Relaxed structures: SrCu2O3

Biaxial strain was applied to SrCu2O3 in the (010) plane. Positive strain is tensile. The atoms and the rest of the lattice relaxed, so that the only stress is the imposed one.

SrCu2O3 (Pmmn), relaxed in LDA (SIESTA):
{"group": "Pmmn", "origin": 2, "cell": {"a": 3.888, "b": 11.35, "c": 3.435}, "sites": [["Cu", "4e", 0.25, 0.5847, 0.5014], ["O", "2b", 0.25, 0.75, 0.5026], ["O", "4e", 0.25, 0.0806, 0.4989], ["Sr", "2a", 0.25, 0.25, 0.9982]]}

SrCu2O3 (Pmmn), -0.8% biaxial strain in the (010) plane, relaxed in PBEsol (VASP):
{"group": "Pmmn", "origin": 2, "cell": {"a": 3.891, "b": 11.493, "c": 3.471}, "sites": [["Cu", "4e", 0.25, 0.585, 0.5006], ["O", "2b", 0.25, 0.75, 0.5013], ["O", "4e", 0.25, 0.0795, 0.4995], ["Sr", "2a", 0.25, 0.25, 0.9992]]}

SrCu2O3 (Pmmn), -0.8% biaxial strain in the (010) plane, relaxed in LDA (SIESTA):
{"group": "Pmmn", "origin": 2, "cell": {"a": 3.857, "b": 11.407, "c": 3.408}, "sites": [["Cu", "4e", 0.25, 0.5848, 0.5001], ["O", "2b", 0.25, 0.75, 0.5002], ["O", "4e", 0.25, 0.0802, 0.5001], ["Sr", "2a", 0.25, 0.25, 0.9999]]}

SrCu2O3 (Pmmn), +0.8% biaxial strain in the (010) plane, relaxed in PBEsol (VASP):
{"group": "Pmmn", "origin": 2, "cell": {"a": 3.953, "b": 11.379, "c": 3.527}, "sites": [["Cu", "4e", 0.25, 0.5849, 0.5014], ["O", "2b", 0.25, 0.75, 0.5036], ["O", "4e", 0.25, 0.0802, 0.499], ["Sr", "2a", 0.25, 0.25, 0.9982]]}

SrCu2O3 (Pmmn), +0.8% biaxial strain in the (010) plane, relaxed in LDA (SIESTA):
{"group": "Pmmn", "origin": 2, "cell": {"a": 3.919, "b": 11.295, "c": 3.462}, "sites": [["Cu", "4e", 0.25, 0.5847, 0.5022], ["O", "2b", 0.25, 0.75, 0.5045], ["O", "4e", 0.25, 0.081, 0.4985], ["Sr", "2a", 0.25, 0.25, 0.9975]]}

SrCu2O3 (Pmmn), +1.6% biaxial strain in the (010) plane, relaxed in PBEsol (VASP):
{"group": "Pmmn", "origin": 2, "cell": {"a": 3.985, "b": 11.326, "c": 3.555}, "sites": [["Cu", "4e", 0.25, 0.5848, 0.5016], ["O", "2b", 0.25, 0.75, 0.5055], ["O", "4e", 0.25, 0.0806, 0.4989], ["Sr", "2a", 0.25, 0.25, 0.9978]]}

SrCu2O3 (Pmmn), +1.6% biaxial strain in the (010) plane, relaxed in LDA (SIESTA):
{"group": "Pmmn", "origin": 2, "cell": {"a": 3.951, "b": 11.242, "c": 3.49}, "sites": [["Cu", "4e", 0.25, 0.5846, 0.5012], ["O", "2b", 0.25, 0.75, 0.5036], ["O", "4e", 0.25, 0.0814, 0.4991], ["Sr", "2a", 0.25, 0.25, 0.9982]]}

SrCu2O3 (Pmmn), +1.6% biaxial strain in the (010) plane, other dimensions held, relaxed in PBEsol (VASP):
{"group": "Pmmn", "origin": 2, "cell": {"a": 3.985, "b": 11.435, "c": 3.555}, "sites": [["Cu", "4e", 0.25, 0.5849, 0.5005], ["O", "2b", 0.25, 0.75, 0.5024], ["O", "4e", 0.25, 0.0798, 0.4997], ["Sr", "2a", 0.25, 0.25, 0.9992]]}

SrCu2O3 (Pmmn), +1.6% biaxial strain in the (010) plane, other dimensions held, relaxed in LDA (SIESTA):
{"group": "Pmmn", "origin": 2, "cell": {"a": 3.951, "b": 11.351, "c": 3.49}, "sites": [["Cu", "4e", 0.25, 0.5847, 0.5002], ["O", "2b", 0.25, 0.75, 0.5011], ["O", "4e", 0.25, 0.0807, 0.4997], ["Sr", "2a", 0.25, 0.25, 0.9995]]}
